Relaxed structures: PdPtAu2

In PdPtAu2, every Pd atom was replaced by Ni, Ag or Ir. Each began in the structure of PdPtAu2, and the atoms and the lattice relaxed within its symmetry.

PdPtAu2 (P-6m2), relaxed in LDA (VASP):
{"group": "P-6m2", "cell": {"a": 2.77, "c": 9.39}, "sites": [["Au", "2g", 0, 0, 0.2462], ["Pd", "1e", "2/3", "1/3", 0], ["Pt", "1f", "2/3", "1/3", 0.5]]}

NiPtAu2 (P-6m2), held on the lattice of PdPtAu2, spin-polarized, relaxed in LDA (VASP):
{"group": "P-6m2", "cell": {"a": 2.77, "c": 9.39}, "sites": [["Au", "2g", 0, 0, 0.2316], ["Ni", "1e", "2/3", "1/3", 0], ["Pt", "1f", "2/3", "1/3", 0.5]]}
